Relaxed structures: Ru2Co3

The outermost plane of Ru on both faces of a (100) film of Ru2Co3 was replaced by Fe, Cu or Ag. The film has 15 atoms in its cell. They relaxed, at the in-plane lattice that an earlier step gave it.

A (100) film of Ru2Co3, about 11 Å thick ({211} on the underlying cubic axes), spin-polarized, relaxed in PBEsol (doubtful):
15
Lattice="6.1734 0 0 0 2.553 0 0 0 23.0858" pbc="T T F"
Ru 6.135 0 6.56
Co 4.119 1.276 7.262
Co 2.057 0 7.861
Co 0.049 1.276 8.629
Ru 4.153 0 9.368
Ru 2.027 1.276 10.095
Co 6.135 0 10.85
Co 4.115 1.276 11.543
Co 2.094 0 12.235
Ru 0.028 1.276 12.991
Ru 4.076 0 13.718
Co 2.007 1.276 14.457
Co 6.172 0 15.225
Co 4.11 1.276 15.824
Ru 2.094 0 16.525

A (100) film of Ru2Co3, about 11 Å thick ({211} on the underlying cubic axes), with Fe for the outermost Ru, spin-polarized, relaxed in PBEsol (doubtful):
15
Lattice="6.1734 0 0 0 2.553 0 0 0 22.965" pbc="T T F"
Fe 6.063 0 6.624
Co 4.074 1.276 7.196
Co 2.055 0 7.804
Co 0.072 1.276 8.571
Ru 4.152 0 9.289
Ru 2.026 1.276 10.052
Co 6.128 0 10.783
Co 4.115 1.276 11.482
Co 2.102 0 12.182
Ru 0.029 1.276 12.913
Ru 4.077 0 13.676
Co 1.984 1.276 14.394
Co 0.001 0 15.161
Co 4.155 1.276 15.769
Fe 2.166 0 16.341

A (100) film of Ru2Co3, about 11 Å thick ({211} on the underlying cubic axes), with Cu for the outermost Ru, spin-polarized, relaxed in PBEsol (doubtful):
15
Lattice="6.1734 0 0 0 2.553 0 0 0 22.965" pbc="T T F"
Cu 6.043 0 6.562
Co 4.013 1.276 7.199
Co 2.044 0 7.867
Co 0.054 1.276 8.603
Ru 4.146 0 9.282
Ru 2.02 1.276 10.064
Co 6.126 0 10.757
Co 4.115 1.276 11.482
Co 2.103 0 12.208
Ru 0.036 1.276 12.901
Ru 4.083 0 13.683
Co 2.002 1.276 14.362
Co 0.011 0 15.098
Co 4.216 1.276 15.766
Cu 2.186 0 16.403

A (100) film of Ru2Co3, about 11 Å thick ({211} on the underlying cubic axes), with Ag for the outermost Ru, spin-polarized, relaxed in PBEsol (doubtful):
15
Lattice="6.1734 0 0 0 2.553 0 0 0 22.965" pbc="T T F"
Ag 6.133 0 6.255
Co 3.977 1.276 7.196
Co 2.058 0 7.894
Co 0.043 1.276 8.59
Ru 4.145 0 9.281
Ru 2.014 1.276 10.077
Co 6.124 0 10.741
Co 4.115 1.276 11.482
Co 2.105 0 12.224
Ru 0.042 1.276 12.888
Ru 4.084 0 13.684
Co 2.013 1.276 14.375
Co 6.171 0 15.071
Co 4.252 1.276 15.769
Ag 2.096 0 16.71
